Relaxed structures: MnFe3N4

The Mn and Fe atoms of MnFe3N4 were arranged in different patterns on the sites that they share. All patterns used one cell of 16 atoms with 8 of these sites, and the atoms and the lattice relaxed.

MnFe3N4 (Fmm2), relaxed in r2SCAN (VASP):
{"group": "Fmm2", "cell": {"a": 5.955, "b": 5.955, "c": 8.451}, "sites": [["Fe", "4a", 0, 0, 0.5001], ["Fe", "8b", 0.25, 0.25, 0.25], ["Mn", "4a", 0, 0, 0.9997], ["N", "8c", 0, 0.248, 0.8756], ["N", "8d", 0.2473, 0, 0.1244]]}

MnFe3N4 (Fmm2), relaxed in PBEsol (Quantum ESPRESSO):
{"group": "Fmm2", "cell": {"a": 5.897, "b": 5.898, "c": 8.421}, "sites": [["Fe", "4a", 0, 0, 0.4999], ["Fe", "8b", 0.25, 0.25, 0.25], ["Mn", "4a", 0, 0, 0.0002], ["N", "8c", 0, 0.2485, 0.875], ["N", "8d", 0.249, 0, 0.125]]}

MnFe3N4 (Amm2), relaxed in r2SCAN (VASP):
{"group": "Amm2", "cell": {"a": 2.985, "b": 5.961, "c": 8.419}, "sites": [["Fe", "2a", 0, 0, 0.4966], ["Fe", "4e", 0.5, 0.2482, 0.2476], ["Mn", "2a", 0, 0, 0.9976], ["N", "2b", 0.5, 0, 0.3724], ["N", "2b", 0.5, 0, 0.8743], ["N", "4d", 0, 0.247, 0.1217]]}

MnFe3N4 (Amm2), relaxed in PBEsol (Quantum ESPRESSO):
{"group": "Amm2", "cell": {"a": 2.952, "b": 5.909, "c": 8.396}, "sites": [["Fe", "2a", 0, 0, 0.4964], ["Fe", "4e", 0.5, 0.247, 0.2477], ["Mn", "2a", 0, 0, 0.9982], ["N", "2b", 0.5, 0, 0.3726], ["N", "2b", 0.5, 0, 0.8723], ["N", "4d", 0, 0.2483, 0.1223]]}

MnFe3N4 (Pmm2), relaxed in r2SCAN (VASP):
{"group": "Pmm2", "cell": {"a": 2.978, "b": 5.974, "c": 4.208}, "sites": [["Fe", "1b", 0, 0.5, 0.0086], ["Fe", "2h", 0.5, 0.2569, 0.5013], ["Mn", "1a", 0, 0, 0.9938], ["N", "1c", 0.5, 0, 0.7474], ["N", "1d", 0.5, 0.5, 0.7569], ["N", "2g", 0, 0.2428, 0.2487]]}

MnFe3N4 (Pmm2), relaxed in PBEsol (Quantum ESPRESSO):
{"group": "Pmm2", "cell": {"a": 2.952, "b": 5.97, "c": 4.139}, "sites": [["Fe", "1b", 0, 0.5, 0.0183], ["Fe", "2h", 0.5, 0.2635, 0.5031], ["Mn", "1a", 0, 0, 0.9836], ["N", "1c", 0.5, 0, 0.7336], ["N", "1d", 0.5, 0.5, 0.7664], ["N", "2g", 0, 0.2383, 0.2493]]}
